Crystal record: ZnGeO2 (C2/m)

This crystal was built from SnGeO2 (Cm; itself made from SnO by substitution) by replacing Sn by Zn.

Method
The geometry is from rev-vdW-DF2 (VASP, 520 eV cutoff) under symmetry constraints. Single-point runs followed with the hybrid PBE0@PBE (GPAW).

Computing times, on virtual CPUs of a shared server
Method | k-points | One run
rev-vdW-DF2 (VASP) | 11×11×3 | not given
PBE0@PBE (GPAW) | 6×6×2 | 5.3 min on 4 CPUs
One run is the wall time to compute the 8-atom cell from scratch, at fixed geometry with those k-points, plus any analysis of its bands, orbitals and charges, which differs between methods.

The cell's proportions changed by 46% as it relaxed. A machine-learned potential finds that this structure, once disturbed, distorts and gains at least 128 meV per atom. In rev-vdW-DF2, the valence edge lies off the points of symmetry and was only roughly located, which at times puts the hole mass 10% or more off.

Structure
Monoclinic, C2/m (No. 12), with a = 4.426 Å, b = 4.264 Å, c = 10.185 Å, β = 91.4°
O 4i (0.253, 0, 0.6053), 4i (0.743, 0, 0.0689)
Ge 4i (0.319, 0, 0.1270)
Zn 4i (0.240, 0, 0.3983)

Zn has 5 O at 2.11 to 2.24 Å; Ge has 4 O at 1.98 to 2.24 Å.

Properties
Band gap (eV): rev-vdW-DF2 gives 0.87, PBE0@PBE gives 3.17
Formation energy (eV/atom): rev-vdW-DF2 gives −1.215
Volume per atom (Å³): rev-vdW-DF2 gives 12.01
Harmonic-mean electron mass (m_e): rev-vdW-DF2 gives 0.213
Harmonic-mean hole mass (m_e): rev-vdW-DF2 gives 0.88

In rev-vdW-DF2 the gap is indirect; the valence edge is mainly O p; the conduction edge is mainly Zn s and O s. TASK in the program GPAW has no result, as it didn't converge within the allowed steps.